Relaxed structures: La4ZnAg2Ga

The Ag and Zn atoms of La4ZnAg2Ga were arranged in different patterns on the sites that they share. All patterns used one cell of 16 atoms with 6 of these sites, and the atoms and the lattice relaxed.

La4ZnAg2Ga (R-3m), R-3m order with 100% unlike pairs, relaxed in r2SCAN (VASP):
{"group": "R-3m", "cell": {"a": 5.367, "c": 26.327}, "sites": [["Ag", "6c", 0, 0, 0.2525], ["Ga", "3b", 0, 0, 0.5], ["La", "6c", 0, 0, 0.1253], ["La", "6c", 0, 0, 0.3754], ["Zn", "3a", 0, 0, 0]]}

La4ZnAg2Ga (R-3m), R-3m order with 100% unlike pairs, relaxed in PBEsol (VASP):
{"group": "R-3m", "cell": {"a": 5.278, "c": 25.881}, "sites": [["Ag", "6c", 0, 0, 0.2512], ["Ga", "3b", 0, 0, 0.5], ["La", "6c", 0, 0, 0.1251], ["La", "6c", 0, 0, 0.3752], ["Zn", "3a", 0, 0, 0]]}

La4ZnAg2Ga (R3m), R3m order with 75% unlike pairs, relaxed in PBEsol (VASP):
{"group": "R3m", "cell": {"a": 5.271, "c": 51.778}, "sites": [["Ag", "3a", 0, 0, 0.1245], ["Ag", "3a", 0, 0, 0.3741], ["Ag", "3a", 0, 0, 0.5013], ["Ag", "3a", 0, 0, 0.6259], ["Ga", "3a", 0, 0, 0.2497], ["Ga", "3a", 0, 0, 0.7501], ["La", "3a", 0, 0, 0.0622], ["La", "3a", 0, 0, 0.1885], ["La", "3a", 0, 0, 0.312], ["La", "3a", 0, 0, 0.4372], ["La", "3a", 0, 0, 0.5628], ["La", "3a", 0, 0, 0.6879], ["La", "3a", 0, 0, 0.8126], ["La", "3a", 0, 0, 0.9368], ["Zn", "3a", 0, 0, 0.8749], ["Zn", "3a", 0, 0, 0.9995]]}

La4ZnAg2Ga (R-3m), R-3m order with 50% unlike pairs, relaxed in r2SCAN (VASP):
{"group": "R-3m", "cell": {"a": 5.352, "c": 52.656}, "sites": [["Ag", "6c", 0, 0, 0.1252], ["Ag", "6c", 0, 0, 0.2518], ["Ga", "3a", 0, 0, 0], ["Ga", "3b", 0, 0, 0.5], ["La", "6c", 0, 0, 0.0609], ["La", "6c", 0, 0, 0.1875], ["La", "6c", 0, 0, 0.3137], ["La", "6c", 0, 0, 0.4374], ["Zn", "6c", 0, 0, 0.3752]]}

La4ZnAg2Ga (R-3m), R-3m order with 50% unlike pairs, relaxed in PBEsol (VASP):
{"group": "R-3m", "cell": {"a": 5.265, "c": 51.765}, "sites": [["Ag", "6c", 0, 0, 0.1255], ["Ag", "6c", 0, 0, 0.2518], ["Ga", "3a", 0, 0, 0], ["Ga", "3b", 0, 0, 0.5], ["La", "6c", 0, 0, 0.0613], ["La", "6c", 0, 0, 0.1876], ["La", "6c", 0, 0, 0.3134], ["La", "6c", 0, 0, 0.4375], ["Zn", "6c", 0, 0, 0.375]]}

La4ZnAg2Ga (R3m), R3m order with 25% unlike pairs, relaxed in r2SCAN (VASP):
{"group": "R3m", "cell": {"a": 5.353, "c": 52.694}, "sites": [["Ag", "3a", 0, 0, 0.1262], ["Ag", "3a", 0, 0, 0.3749], ["Ag", "3a", 0, 0, 0.6244], ["Ag", "3a", 0, 0, 0.9997], ["Ga", "3a", 0, 0, 0.2496], ["Ga", "3a", 0, 0, 0.7503], ["La", "3a", 0, 0, 0.0631], ["La", "3a", 0, 0, 0.1884], ["La", "3a", 0, 0, 0.3116], ["La", "3a", 0, 0, 0.4381], ["La", "3a", 0, 0, 0.5618], ["La", "3a", 0, 0, 0.6881], ["La", "3a", 0, 0, 0.8133], ["La", "3a", 0, 0, 0.9357], ["Zn", "3a", 0, 0, 0.5014], ["Zn", "3a", 0, 0, 0.8734]]}

La4ZnAg2Ga (R3m), R3m order with 25% unlike pairs, relaxed in PBEsol (VASP):
{"group": "R3m", "cell": {"a": 5.266, "c": 51.779}, "sites": [["Ag", "3a", 0, 0, 0.0005], ["Ag", "3a", 0, 0, 0.3762], ["Ag", "3a", 0, 0, 0.6241], ["Ag", "3a", 0, 0, 0.874], ["Ga", "3a", 0, 0, 0.2498], ["Ga", "3a", 0, 0, 0.7503], ["La", "3a", 0, 0, 0.064], ["La", "3a", 0, 0, 0.1869], ["La", "3a", 0, 0, 0.3121], ["La", "3a", 0, 0, 0.4384], ["La", "3a", 0, 0, 0.5618], ["La", "3a", 0, 0, 0.688], ["La", "3a", 0, 0, 0.8118], ["La", "3a", 0, 0, 0.9371], ["Zn", "3a", 0, 0, 0.1261], ["Zn", "3a", 0, 0, 0.4989]]}
